Triclinic AgSbCl4 from first principles

AgSbCl4 was derived from CuSbCl4 (P-1; itself made from PdBr2 by substitution) by replacing Cu by Ag.

Method
VASP relaxed the cell in PBE+D3(BJ), with PBE PAW potentials (Cl, Ag, Sb), a 520 eV cutoff, Gaussian smearing of 0.1 eV.

Computing times, on virtual CPUs of a shared server
Method | k-points | One run
PBE+D3(BJ) (VASP) | 11×5×6 | 3.1 min on 6 CPUs
One run is the wall time to compute the 6-atom cell from scratch, at fixed geometry with those k-points, plus any analysis of its bands, orbitals and charges, which differs between methods.

The cell's proportions changed by 30% as it relaxed. A machine-learned potential finds that this structure, once disturbed, distorts and gains at least 170 meV per atom. The density of states is a broadened average over interpolated bands, and can be 20% or more from the value at the Fermi level itself.

Properties
Formation energy (eV/atom): PBE+D3(BJ) gives −0.588
Volume per atom (Å³): PBE+D3(BJ) gives 24.77
Density of states at E_F (states/eV per atom): PBE+D3(BJ) gives 0.61

It has no band gap in PBE+D3(BJ), and the states at the Fermi level are mainly Cl p and Ag d.

Structure
The crystal is triclinic (P-1). Its primitive cell in JSON:
{"lattice_angstrom": [[3.3155, 0.4841, 0.1027], [0.8244, 7.3145, -0.0088], [-1.5691, -1.8076, 6.1907]], "species": ["Cl", "Cl", "Cl", "Cl", "Ag", "Sb"], "fractional": [[0.2706, 0.1941, 0.7191], [0.4663, 0.3232, 0.2795], [0.7294, 0.8059, 0.2809], [0.5337, 0.6768, 0.7205], [0.5, 0.5, 0.0], [0.5, 0.0, 0.0]]}